Relaxed structures: CdO

Films of CdO with (110) faces were cut to different thicknesses. Each has the bulk's composition, and bare surfaces. The in-plane lattice was held at the bulk's, and all atoms relaxed.

The (110) surface of CdO (Fm-3m), 6.7 Å film, relaxed in PBEsol (GPAW):
8
Lattice="4.6864 0 0 0 3.3138 0 0 0 17.9931" pbc="T T F"
O 0.001 1.657 6.593
Cd 2.344 1.657 6.611
Cd 0.001 0 8.084
O 2.344 0 8.128
O 0.001 1.657 9.866
Cd 2.344 1.657 9.909
Cd 0.001 0 11.382
O 2.344 0 11.401

The (110) surface of CdO (Fm-3m), 8.3 Å film, relaxed in PBEsol (GPAW):
10
Lattice="4.6864 0 0 0 3.3138 0 0 0 19.6574" pbc="T T F"
O 0.001 1.657 6.607
Cd 2.344 1.657 6.598
Cd 0.001 0 8.124
O 2.344 0 8.151
O 0.001 1.657 9.829
Cd 2.344 1.657 9.829
Cd 0.001 0 11.533
O 2.344 0 11.507
O 0.001 1.657 13.05
Cd 2.344 1.657 13.06

The (110) surface of CdO (Fm-3m), 10.0 Å film, relaxed in PBEsol (GPAW):
12
Lattice="4.6864 0 0 0 3.3138 0 0 0 21.3218" pbc="T T F"
O 0.001 1.657 6.6
Cd 2.345 1.657 6.606
Cd 0.001 0 8.111
O 2.345 0 8.142
O 0.001 1.657 9.852
Cd 2.345 1.657 9.861
Cd 0.001 0 11.46
O 2.345 0 11.47
O 0.001 1.657 13.18
Cd 2.345 1.657 13.211
Cd 0.001 0 14.716
O 2.345 0 14.722

The (110) surface of CdO (Fm-3m), 11.7 Å film, relaxed in PBEsol (GPAW):
14
Lattice="4.6864 0 0 0 3.3138 0 0 0 22.9861" pbc="T T F"
O 0.002 1.657 6.607
Cd 2.345 1.657 6.607
Cd 0.002 0 8.121
O 2.345 0 8.151
O 0.002 1.657 9.849
Cd 2.345 1.657 9.852
Cd 0.002 0 11.493
O 2.345 0 11.493
O 0.002 1.657 13.137
Cd 2.345 1.657 13.135
O 2.345 0 14.835
Cd 0.002 0 14.866
O 0.002 1.657 16.38
Cd 2.345 1.657 16.379
